Relaxed structures: NpAsTe

Films of NpAsTe with (100) faces were cut to different thicknesses. Each has the bulk's composition, and bare surfaces. The in-plane lattice was held at the bulk's, and all atoms relaxed.

NpAsTe (P4/nmm), spin-polarized, relaxed in PBEsol:
{"group": "P4/nmm", "origin": 2, "cell": {"a": 4.056, "c": 8.683}, "sites": [["As", "2a", 0.25, 0.75, 0], ["Np", "2c", 0.25, 0.25, 0.7496], ["Te", "2c", 0.25, 0.25, 0.3707]]}

NpAsTe (P4/nmm), spin-polarized, relaxed in r2SCAN:
{"group": "P4/nmm", "origin": 2, "cell": {"a": 4.166, "c": 8.919}, "sites": [["As", "2a", 0.25, 0.75, 0], ["Np", "2c", 0.25, 0.25, 0.7503], ["Te", "2c", 0.25, 0.25, 0.3706]]}

The (100) surface of NpAsTe (P4/nmm), 6.1 Å film, spin-polarized, relaxed in PBEsol:
9
Lattice="4.0559 0 0 0 8.682 0 0 0 17.0566" pbc="T T F"
Te 0 3.321 6.423
Np 0 6.486 6.623
As 2.028 8.562 6.653
Np 2.028 2.286 8.528
Te 2.028 5.436 8.528
As 0 8.673 8.528
Np 0 6.486 10.433
As 2.028 8.562 10.404
Te 0 3.321 10.634

The (100) surface of NpAsTe (P4/nmm), 8.1 Å film, spin-polarized, relaxed in PBEsol:
12
Lattice="4.0559 0 0 0 8.682 0 0 0 19.0849" pbc="T T F"
Te 0 3.292 6.188
Np 0 6.3 6.778
As 2.028 8.439 6.784
Np 2.028 2.246 8.225
As 0 8.608 8.547
Te 2.028 5.444 8.763
Te 0 3.238 10.322
As 2.028 0.074 10.538
Np 0 6.436 10.859
As 0 0.243 12.3
Np 2.028 2.382 12.307
Te 2.028 5.391 12.897

The (100) surface of NpAsTe (P4/nmm), 10.1 Å film, spin-polarized, relaxed in PBEsol:
15
Lattice="4.0559 0 0 0 8.682 0 0 0 21.1132" pbc="T T F"
Te 0 3.324 6.297
Np 0 6.401 6.729
As 2.028 8.54 6.696
Np 2.028 2.274 8.356
As 0 0.028 8.504
Te 2.028 5.41 8.658
As 2.028 0.1 10.557
Te 0 3.172 10.557
Np 0 6.59 10.557
Te 2.028 5.41 12.455
As 0 0.028 12.609
Np 2.028 2.274 12.758
Np 0 6.401 14.384
As 2.028 8.54 14.417
Te 0 3.324 14.817
